Relaxed structures: SiO2

In SiO2, one O atom in 18 was replaced by N or F. All runs used one cell of 27 atoms, in which the atoms and the lattice relaxed.

N substituting for O in SiO2 (P3221), 1 in 18, spin-polarized, relaxed in PBEsol (VASP):
27
Lattice="4.9424 0.029 5.4594 -2.4639 4.3479 5.4757 -2.4791 -4.3163 5.4436" pbc="T T T"
Si 2.323 0.01 3.623
O 1.363 1.143 4.282
O -1.676 -0.584 4.855
Si -1.147 -1.983 5.484
O -2.165 2.546 6.094
O 0.302 -1.719 6.159
O -2.174 -2.543 6.611
O 0.307 1.795 6.631
Si 1.33 -2.251 7.297
Si -1.157 2.069 7.274
O 0.802 -3.644 7.936
O 3.298 0.648 7.948
O -1.675 0.687 7.944
O -1.074 3.226 8.41
N -3.716 -1.101 8.473
O 1.432 -1.133 8.47
Si 2.342 0.041 9.119
Si -2.64 0.066 9.099
O 1.373 1.18 9.748
O -3.488 1.273 9.769
O -1.72 -0.655 10.233
O 0.77 3.709 10.273
Si -1.181 -2.04 10.886
Si 1.313 2.321 10.906
O 0.298 -1.795 11.514
O 0.312 1.821 12.09
Si 1.295 -2.267 12.715
